Relaxed structures: Ga8TeSe5S2

In Ga8TeSe5S2, one Ga atom in 16 (site 6 of 8) was replaced by Ge or Cd. All runs used one cell of 32 atoms, in which the atoms and the lattice relaxed.

Ga8TeSe5S2 (P1), relaxed in rVV10:
32
Lattice="-1.2866 -3.8452 6.511 1.2882 -3.8433 -6.5095 15.2024 -1.9266 6.3909" pbc="T T T"
Te 3.376 -3.846 -3.85
Ga 1.772 -5.766 -2.963
Se 6.054 -3.845 -1.033
S 2.369 -5.768 -0.675
S 2.368 -1.924 -0.675
Se 10.804 -3.843 -0.092
Ga 1.163 -3.845 0.145
Ga 7.009 -5.768 0.274
Ga 9.431 -5.766 0.788
Se 13.65 -5.774 1.549
Se 5.419 -5.766 2.213
Se 5.418 -1.922 2.212
Te 2.089 -3.847 2.66
Ga 14.569 -3.849 2.876
S 9.995 -5.766 3.123
S 9.995 -1.922 3.123
Ga 6.359 -7.689 3.532
Ga 0.484 -5.767 3.547
Ga 6.358 -3.844 3.531
Ga 8.798 -7.689 3.988
Ga 8.798 -3.844 3.987
Se 12.953 -7.697 4.794
Se 12.952 -3.853 4.794
Se 4.766 -3.846 5.477
Ga 13.922 -5.773 6.091
Ga 13.922 -1.929 6.09
Se 9.516 -3.844 6.418
Ga -0.125 -3.846 6.655
Ga 5.721 -5.769 6.785
Ga 8.143 -5.767 7.298
Se 12.363 -5.775 8.059
Ga 13.281 -3.85 9.386

Ge substituting for Ga (site 6 of 8) in Ga8TeSe5S2 (P1), 1 in 16, spin-polarized, relaxed in rVV10:
32
Lattice="-1.2901 -3.8625 6.5424 1.2914 -3.868 -6.5454 15.1606 -1.9328 6.407" pbc="T T T"
Te 3.372 -3.87 -3.868
Ga 1.786 -5.803 -2.968
Se 6.038 -3.862 -1.055
S 2.388 -5.818 -0.68
S 2.391 -1.916 -0.68
Se 10.775 -3.859 -0.122
Ga 1.233 -3.864 0.175
Ga 6.993 -5.791 0.253
Ga 9.419 -5.792 0.773
Se 13.615 -5.808 1.549
Se 5.407 -5.79 2.201
Se 5.406 -1.928 2.204
Te 2.11 -3.866 2.721
Ga 14.543 -7.727 2.882
Ga 14.539 -3.885 2.885
S 9.975 -5.791 3.112
S 9.957 -1.928 3.109
Ga 6.331 -7.724 3.525
Ga 6.338 -3.86 3.525
Ga 0.494 -5.795 3.575
Ga 8.775 -7.721 3.978
Ga 8.78 -3.863 3.981
Se 12.88 -7.804 4.762
Se 12.885 -3.825 4.778
Se 4.756 -3.856 5.489
Ge 13.792 -5.816 6.114
Ga 13.893 -1.943 6.126
Se 9.483 -3.86 6.425
Ga -0.109 -3.865 6.692
Ga 5.694 -5.793 6.794
Ga 8.116 -5.793 7.311
Se 12.26 -5.802 8.171

Cd substituting for Ga (site 6 of 8) in Ga8TeSe5S2 (P1), 1 in 16, spin-polarized, relaxed in rVV10:
32
Lattice="-1.3216 -3.88 6.5678 1.3097 -3.8764 -6.568 14.91 -1.9155 6.3248" pbc="T T T"
Te 3.287 -3.883 -3.909
Ga 1.761 -5.855 -2.974
Se 5.926 -3.86 -1.099
S 2.439 -5.865 -0.698
S 2.445 -1.905 -0.698
Se 10.644 -3.864 -0.154
Ga 1.289 -3.882 0.137
Ga 6.856 -5.801 0.218
Ga 9.287 -5.802 0.739
Se 13.487 -5.794 1.461
Se 5.278 -5.8 2.179
Se 5.287 -1.921 2.18
Te 2.105 -3.883 2.705
Ga 14.242 -3.794 2.805
S 9.818 -5.806 3.087
S 9.809 -1.927 3.084
Ga 6.189 -7.739 3.507
Ga 6.2 -3.864 3.506
Ga 0.449 -5.781 3.592
Ga 8.634 -7.742 3.963
Ga 8.643 -3.865 3.964
Se 12.618 -7.806 4.668
Se 12.629 -3.789 4.668
Se 4.614 -3.86 5.467
Ga 13.611 -1.919 5.948
Cd 13.668 -5.799 6.04
Se 9.33 -3.866 6.415
Ga -0.155 -3.884 6.661
Ga 5.537 -5.802 6.783
Ga 7.967 -5.803 7.305
Se 11.994 -5.795 8.079
Ga 12.924 -3.915 9.375
